Relaxed structures: Cd3Hg4ZnTe8

One point defect at a time was put into Cd3Hg4ZnTe8: Cd vacancy (site 2 of 3); Te-on-Hg antisite (site 2 of 4). The perfect cell has 32 atoms. Its lattice was held, and the atoms relaxed.

A neutral Cd vacancy (site 2 of 3) in Cd3Hg4ZnTe8 (Pm), 32-atom cell, relaxed in r2SCAN:
31
Lattice="-7.9732 4.6052 0.002 -7.9732 -4.6052 0.002 5.3117 0 15.0252" pbc="T T T"
Cd -8.019 0.007 0.168
Cd -0.045 -0.007 0.166
Hg -3.979 2.303 0.18
Hg -3.915 -2.303 0.273
Te -3.946 -2.303 3.045
Te -8.038 -0.125 2.963
Te -0.065 0.125 2.961
Te -3.891 2.303 3
Zn -2.594 -0.076 3.705
Zn -10.567 0.076 3.707
Cd -6.752 2.303 3.681
Te -6.637 -2.303 6.114
Te -10.65 -0.03 6.422
Te -2.677 0.03 6.42
Te -6.597 2.303 6.553
Hg -9.313 2.303 7.329
Hg -5.39 -4.432 7.428
Hg -9.13 -2.303 7.39
Hg -5.39 -0.173 7.428
Te -1.339 -2.303 10.243
Te -5.337 -0.016 10.275
Te 2.636 0.016 10.273
Te -1.306 2.303 10.25
Cd -3.987 2.303 11.216
Cd -3.983 -2.303 11.279
Hg -0.029 -0.021 11.348
Hg -8.002 0.021 11.35
Te -3.994 -2.303 14.105
Te -3.982 2.303 14.071
Te -7.982 0.02 14.18
Te -0.009 -0.02 14.178

A neutral Cd vacancy (site 2 of 3) in Cd3Hg4ZnTe8 (Pm), 32-atom cell, relaxed in PBEsol:
31
Lattice="-7.8922 4.5656 0.0017 -7.8922 -4.5656 0.0017 5.2583 0 14.8858" pbc="T T T"
Cd -7.934 0.007 0.183
Cd -0.042 -0.007 0.181
Hg -3.94 2.283 0.182
Hg -3.893 -2.283 0.268
Te -3.942 -2.283 3.033
Te -7.934 -0.153 2.959
Te -0.041 0.153 2.957
Te -3.853 2.283 2.982
Cd -6.693 2.283 3.64
Zn -2.566 -0.084 3.66
Zn -10.458 0.084 3.662
Te -6.57 -2.283 6.002
Te -10.536 -0.026 6.359
Te -2.644 0.026 6.357
Te -6.533 2.283 6.486
Hg -5.332 -4.394 7.335
Hg -9.037 -2.283 7.309
Hg -5.332 -0.171 7.335
Hg -9.22 2.283 7.292
Te -1.297 2.283 10.147
Te -1.325 -2.283 10.162
Te -5.28 -0.017 10.166
Te 2.612 0.017 10.164
Cd -3.951 2.283 11.125
Cd -3.95 -2.283 11.182
Hg -7.913 0.01 11.238
Hg -0.021 -0.01 11.236
Te -3.95 -2.283 13.985
Te -7.902 0.017 14.049
Te -0.01 -0.017 14.047
Te -3.945 2.283 13.959

A neutral Te-on-Hg antisite (site 2 of 4) in Cd3Hg4ZnTe8 (Pm), 32-atom cell, relaxed in r2SCAN:
32
Lattice="-7.9732 4.6052 0.002 -7.9732 -4.6052 0.002 5.3117 0 15.0252" pbc="T T T"
Cd -0.115 0 0.037
Hg -11.868 -2.2 0.132
Cd -8.067 0 0.086
Hg -11.868 2.2 0.132
Te -8.101 0 2.909
Te -0.091 0 2.859
Te -3.854 -2.302 2.964
Te -3.854 2.302 2.964
Zn -10.652 0 3.735
Cd -6.633 -2.288 3.758
Zn -2.592 0 3.785
Cd -6.633 2.288 3.758
Te -10.124 0 6.333
Te -2.784 0 6.427
Te -6.353 -2.56 6.554
Te -6.353 2.56 6.554
Hg -1.062 -2.032 7.255
Hg -5.77 0 7.349
Hg -1.062 2.032 7.255
Hg -12.244 0 7.971
Te -1.525 -2.474 10.152
Te -5.303 0 10.219
Te 2.231 0 10.2
Te -1.525 2.474 10.152
Cd -4.207 -2.463 11.157
Cd -4.207 2.463 11.157
Hg -7.858 0 11.313
Te -1.008 0 11.651
Te -3.993 -2.293 14
Te -3.993 2.293 14
Te -8.039 0 14.141
Te -0.014 0 14.476

A neutral Te-on-Hg antisite (site 2 of 4) in Cd3Hg4ZnTe8 (Pm), 32-atom cell, relaxed in PBEsol:
32
Lattice="-7.8922 4.5656 0.0017 -7.8922 -4.5656 0.0017 5.2583 0 14.8858" pbc="T T T"
Cd -0.07 0 0.037
Hg -11.708 -2.201 0.111
Cd -7.984 0 0.086
Hg -11.708 2.201 0.111
Te -0.079 0 2.832
Te -3.808 -2.278 2.926
Te -8.023 0 2.879
Te -3.808 2.278 2.926
Cd -6.552 -2.268 3.681
Zn -10.535 0 3.729
Zn -2.578 0 3.729
Cd -6.552 2.268 3.681
Te -10.261 0 6.343
Te -2.683 0 6.364
Te -6.393 -2.415 6.468
Te -6.393 2.415 6.468
Hg -9.045 -2.411 7.254
Hg -9.045 2.411 7.254
Hg -5.405 0 7.383
Hg -12.678 0 7.613
Te -1.441 -2.523 10.096
Te -1.441 2.523 10.096
Te -5.096 0 10.183
Te 2.191 0 10.167
Cd -4.092 -2.513 11.04
Cd -4.092 2.513 11.04
Hg -7.641 0 11.236
Te -1.024 0 11.541
Te -3.909 -2.282 13.86
Te -3.909 2.282 13.86
Te -7.908 0 14.026
Te -0.006 0 14.316
